Relaxed structures: Cu2Al3

Films of Cu2Al3 with (0001) faces were cut to different thicknesses. Each has the bulk's composition, and bare surfaces. The in-plane lattice was held at the bulk's, and all atoms relaxed.

The (0001) surface of Cu2Al3 (P-3m1), 5.0 Å film, relaxed in PBEsol (Quantum ESPRESSO):
5
Lattice="4.0911 0 0 -2.0455 3.543 0 0 0 16.5102" pbc="T T F"
Al 2.046 1.181 6.586
Cu 0 2.362 7.316
Al 0 0 8.255
Cu 2.046 1.181 9.194
Al 0 2.362 9.924

The (0001) surface of Cu2Al3 (P-3m1), 10.0 Å film, relaxed in PBEsol (Quantum ESPRESSO):
10
Lattice="4.0911 0 0 -2.0455 3.543 0 0 0 21.5069" pbc="T T F"
Al 2.046 1.181 6.525
Cu 0 2.362 7.39
Al 0 0 8.14
Cu 2.046 1.181 9.07
Al 0 2.362 9.98
Al 2.046 1.181 11.527
Cu 0 2.362 12.437
Al 0 0 13.367
Cu 2.046 1.181 14.117
Al 0 2.362 14.982

The (0001) surface of Cu2Al3 (P-3m1), 20.0 Å film, relaxed in PBEsol (Quantum ESPRESSO):
20
Lattice="4.0911 0 0 -2.0455 3.543 0 0 0 31.5002" pbc="T T F"
Al 2.046 1.181 6.486
Cu 0 2.362 7.396
Al 0 0 8.108
Cu 2.046 1.181 9.067
Al 0 2.362 9.971
Al 2.046 1.181 11.488
Cu 0 2.362 12.48
Al 0 0 13.225
Cu 2.046 1.181 14.038
Al 0 2.362 15.012
Al 2.046 1.181 16.489
Cu 0 2.362 17.462
Al 0 0 18.275
Cu 2.046 1.181 19.021
Al 0 2.362 20.012
Al 2.046 1.181 21.529
Cu 0 2.362 22.433
Al 0 0 23.393
Cu 2.046 1.181 24.104
Al 0 2.362 25.014
